Tetragonal GaAl4AsP4 from first principles

This crystal was modelled from GaAl4As5 (I-4; itself made from AlAs by substitution) by replacing 80% of the As by P in an ordered pattern.

Structure relaxed by PBEsol in the program VASP. Also run on that structure: the hybrid HSE06@PBE (GPAW) and r2SCAN (GPAW). Relaxed separately: the machine-learned potential SevenNet-l3i5+D3(BJ).

Computing times, on virtual CPUs of a shared server
Method | k-points | One run
PBEsol (VASP) | 5×5×5 | not given
r2SCAN (GPAW) | 5×5×5 | 88 s on 2 CPUs
HSE06@PBE (GPAW) | 3×3×3 | 50 s on 2 CPUs
SevenNet-l3i5+D3(BJ) | n/a | under 1 s on 1 CPU
One run is the wall time to compute the 10-atom cell from scratch, at fixed geometry with those k-points, plus any analysis of its bands, orbitals and charges, which differs between methods.

The HSE06@PBE k-mesh misses a band edge, which was reached by a step of 0.37 eV along the PBEsol bands. The formation energy's elemental references include orthorhombic P.

Tetragonal, I-4 (No. 82), with a = 8.704 Å, c = 5.506 Å
Al 8g (0.102, 0.205, 0.243)
Ga 2d (1/2, 0, 1/4)
As 2b (0, 0, 1/2)
P 8g (0.302, 0.100, 0.001)

Al has 1 As at 2.44 and 3 P at 2.37 Å; Ga has 4 P at 2.37 Å.

Property | Method and value
Band gap (eV) | PBEsol gives 1.43, HSE06@PBE gives 2.25, r2SCAN gives 1.89
Formation energy (eV/atom) | PBEsol gives −0.508, SevenNet-l3i5+D3(BJ) gives −0.529
Volume per atom (Å³) | PBEsol gives 20.86, SevenNet-l3i5+D3(BJ) gives 20.65
Bulk modulus (GPa) | SevenNet-l3i5+D3(BJ) gives 90
Harmonic-mean hole mass (m_e) | PBEsol gives 0.30

In PBEsol the gap is indirect; the valence edge is mainly P p and As p; the conduction edge is mainly Al p and P s.

At 0 K, SevenNet-l3i5+D3(BJ) finds no imaginary vibration in a supercell of 80 atoms. Its PBEsol energy of mixing from GaAl4As5 and GaAl4P5 in the I-4 structure is +4 meV/atom.